Relaxed structures: TaNb6C2N5

The amount of O in TaNb6C2N5 was varied, by putting it in place of one N atom (site 1 of 3) in cells of 42 and 14 atoms. In each cell the atoms and the lattice relaxed.

TaNb6C2N5 (P-6m2), relaxed in r2SCAN+D3(BJ)-ATM+SOC:
{"group": "P-6m2", "cell": {"a": 2.972, "c": 20.036}, "sites": [["C", "2h", "1/3", "2/3", 0.2856], ["N", "1c", "1/3", "2/3", 0], ["N", "2h", "1/3", "2/3", 0.141], ["N", "2h", "1/3", "2/3", 0.4307], ["Nb", "2i", "2/3", "1/3", 0.0714], ["Nb", "2i", "2/3", "1/3", 0.2149], ["Nb", "2i", "2/3", "1/3", 0.3563], ["Ta", "1f", "2/3", "1/3", 0.5]]}

TaNb6C2N5 (P-6m2), relaxed in HISS+SOC:
{"group": "P-6m2", "cell": {"a": 2.955, "c": 19.905}, "sites": [["C", "2h", "1/3", "2/3", 0.2854], ["N", "1c", "1/3", "2/3", 0], ["N", "2h", "1/3", "2/3", 0.1413], ["N", "2h", "1/3", "2/3", 0.4301], ["Nb", "2i", "2/3", "1/3", 0.0714], ["Nb", "2i", "2/3", "1/3", 0.215], ["Nb", "2i", "2/3", "1/3", 0.3559], ["Ta", "1f", "2/3", "1/3", 0.5]]}

O substituting for N (site 1 of 3) in TaNb6C2N5 (P-6m2), 6.67% O, relaxed in r2SCAN:
{"group": "P31m", "cell": {"a": 5.156, "c": 20.126}, "sites": [["C", "1a", 0, 0, 0.2853], ["C", "1a", 0, 0, 0.7144], ["C", "2b", "1/3", "2/3", 0.2852], ["C", "2b", "1/3", "2/3", 0.7147], ["N", "1a", 0, 0, 0.0001], ["N", "1a", 0, 0, 0.1409], ["N", "1a", 0, 0, 0.431], ["N", "1a", 0, 0, 0.8591], ["N", "2b", "1/3", "2/3", 0.0001], ["N", "2b", "1/3", "2/3", 0.141], ["N", "2b", "1/3", "2/3", 0.4306], ["N", "2b", "1/3", "2/3", 0.5692], ["N", "2b", "1/3", "2/3", 0.8592], ["Nb", "3c", 0, 0.3331, 0.3557], ["Nb", "3c", 0, 0.3332, 0.7857], ["Nb", "3c", 0, 0.3333, 0.0714], ["Nb", "3c", 0, 0.3333, 0.2146], ["Nb", "3c", 0, 0.3333, 0.9289], ["Nb", "3c", 0, 0.3365, 0.6448], ["O", "1a", 0, 0, 0.5688], ["Ta", "3c", 0, 0.3374, 0.499]]}

O substituting for N (site 1 of 3) in TaNb6C2N5 (P-6m2), 6.67% O, relaxed in PBEsol:
{"group": "P31m", "cell": {"a": 5.123, "c": 20.003}, "sites": [["C", "1a", 0, 0, 0.2852], ["C", "1a", 0, 0, 0.7145], ["C", "2b", "1/3", "2/3", 0.2852], ["C", "2b", "1/3", "2/3", 0.7148], ["N", "1a", 0, 0, 0.0001], ["N", "1a", 0, 0, 0.1409], ["N", "1a", 0, 0, 0.4307], ["N", "1a", 0, 0, 0.8592], ["N", "2b", "1/3", "2/3", 0.0001], ["N", "2b", "1/3", "2/3", 0.1409], ["N", "2b", "1/3", "2/3", 0.4304], ["N", "2b", "1/3", "2/3", 0.5695], ["N", "2b", "1/3", "2/3", 0.8592], ["Nb", "3c", 0, 0.3331, 0.3559], ["Nb", "3c", 0, 0.3333, 0.786], ["Nb", "3c", 0, 0.3333, 0.2143], ["Nb", "3c", 0, 0.3333, 0.0713], ["Nb", "3c", 0, 0.3333, 0.9289], ["Nb", "3c", 0, 0.3363, 0.6446], ["O", "1a", 0, 0, 0.569], ["Ta", "3c", 0, 0.3371, 0.4991]]}

O substituting for N (site 1 of 3) in TaNb6C2N5 (P-6m2), 6.67% O, relaxed in r2SCAN+D3(BJ)-ATM+SOC:
{"group": "P31m", "cell": {"a": 5.144, "c": 20.086}, "sites": [["C", "1a", 0, 0, 0.2853], ["C", "1a", 0, 0, 0.7144], ["C", "2b", "1/3", "2/3", 0.2852], ["C", "2b", "1/3", "2/3", 0.7147], ["N", "1a", 0, 0, 0.0001], ["N", "1a", 0, 0, 0.141], ["N", "1a", 0, 0, 0.431], ["N", "1a", 0, 0, 0.8591], ["N", "2b", "1/3", "2/3", 0.0001], ["N", "2b", "1/3", "2/3", 0.141], ["N", "2b", "1/3", "2/3", 0.4306], ["N", "2b", "1/3", "2/3", 0.5692], ["N", "2b", "1/3", "2/3", 0.8592], ["Nb", "3c", 0, 0.3331, 0.3557], ["Nb", "3c", 0, 0.3332, 0.7857], ["Nb", "3c", 0, 0.3333, 0.2146], ["Nb", "3c", 0, 0.3333, 0.0714], ["Nb", "3c", 0, 0.3333, 0.9289], ["Nb", "3c", 0, 0.3364, 0.6448], ["O", "1a", 0, 0, 0.5688], ["Ta", "3c", 0, 0.3374, 0.499]]}

O substituting for N (site 1 of 3) in TaNb6C2N5 (P-6m2), 6.67% O, relaxed in HSE06:
{"group": "P31m", "cell": {"a": 5.127, "c": 20.006}, "sites": [["C", "1a", 0, 0, 0.2851], ["C", "1a", 0, 0, 0.7147], ["C", "2b", "1/3", "2/3", 0.2851], ["C", "2b", "1/3", "2/3", 0.7149], ["N", "1a", 0, 0, 0.0001], ["N", "1a", 0, 0, 0.1411], ["N", "1a", 0, 0, 0.4304], ["N", "1a", 0, 0, 0.859], ["N", "2b", "1/3", "2/3", 0.0001], ["N", "2b", "1/3", "2/3", 0.1411], ["N", "2b", "1/3", "2/3", 0.4301], ["N", "2b", "1/3", "2/3", 0.5697], ["N", "2b", "1/3", "2/3", 0.8591], ["Nb", "3c", 0, 0.3331, 0.3555], ["Nb", "3c", 0, 0.3333, 0.7858], ["Nb", "3c", 0, 0.3333, 0.0714], ["Nb", "3c", 0, 0.3333, 0.2145], ["Nb", "3c", 0, 0.3333, 0.9289], ["Nb", "3c", 0, 0.3365, 0.645], ["O", "1a", 0, 0, 0.5692], ["Ta", "3c", 0, 0.3373, 0.499]]}

O substituting for N (site 1 of 3) in TaNb6C2N5 (P-6m2), 20% O, relaxed in r2SCAN:
14
Lattice="2.9736 0 0 -1.4868 2.5752 0 0 0 20.2471" pbc="T T T"
N 0 1.717 0.009
Nb 1.487 0.858 1.446
N 0 1.717 2.849
Nb 1.487 0.858 4.327
C 0 1.717 5.761
Nb 1.487 0.858 7.165
N 0 1.717 8.727
Ta 1.487 0.858 10.058
O 0 1.717 11.494
Nb 1.487 0.858 13.104
C 0 1.717 14.477
Nb 1.487 0.858 15.948
N 0 1.717 17.415
Nb 1.487 0.858 18.826

O substituting for N (site 1 of 3) in TaNb6C2N5 (P-6m2), 20% O, relaxed in PBEsol:
14
Lattice="2.955 0 0 -1.4775 2.5591 0 0 0 20.107" pbc="T T T"
N 0 1.706 0.008
Nb 1.478 0.853 1.436
N 0 1.706 2.83
Nb 1.478 0.853 4.295
C 0 1.706 5.722
Nb 1.478 0.853 7.125
N 0 1.706 8.657
Ta 1.478 0.853 9.993
O 0 1.706 11.423
Nb 1.478 0.853 13.004
C 0 1.706 14.379
Nb 1.478 0.853 15.838
N 0 1.706 17.291
Nb 1.478 0.853 18.694

O substituting for N (site 1 of 3) in TaNb6C2N5 (P-6m2), 20% O, relaxed in r2SCAN+D3(BJ)-ATM+SOC:
14
Lattice="2.9668 0 0 -1.4834 2.5693 0 0 0 20.2076" pbc="T T T"
N 0 1.713 0.009
Nb 1.483 0.856 1.443
N 0 1.713 2.843
Nb 1.483 0.856 4.319
C 0 1.713 5.75
Nb 1.483 0.856 7.152
N 0 1.713 8.709
Ta 1.483 0.856 10.038
O 0 1.713 11.474
Nb 1.483 0.856 13.076
C 0 1.713 14.448
Nb 1.483 0.856 15.917
N 0 1.713 17.38
Nb 1.483 0.856 18.789

O substituting for N (site 1 of 3) in TaNb6C2N5 (P-6m2), 20% O, relaxed in HSE06:
14
Lattice="2.9576 0 0 -1.4788 2.5614 0 0 0 20.1248" pbc="T T T"
N 0 1.708 0.009
Nb 1.479 0.854 1.436
N 0 1.708 2.832
Nb 1.479 0.854 4.298
C 0 1.708 5.723
Nb 1.479 0.854 7.119
N 0 1.708 8.667
Ta 1.479 0.854 9.998
O 0 1.708 11.432
Nb 1.479 0.854 13.029
C 0 1.708 14.39
Nb 1.479 0.854 15.854
N 0 1.708 17.31
Nb 1.479 0.854 18.712

O substituting for N (site 1 of 3) in TaNb6C2N5 (P-6m2), 20% O, relaxed in HISS+SOC:
14
Lattice="2.9502 0 0 -1.4751 2.5549 0 0 0 20.0753" pbc="T T T"
N 0 1.703 0.012
Nb 1.475 0.852 1.433
N 0 1.703 2.826
Nb 1.475 0.852 4.29
C 0 1.703 5.708
Nb 1.475 0.852 7.098
N 0 1.703 8.646
Ta 1.475 0.852 9.97
O 0 1.703 11.404
Nb 1.475 0.852 13
C 0 1.703 14.354
Nb 1.475 0.852 15.812
N 0 1.703 17.269
Nb 1.475 0.852 18.667
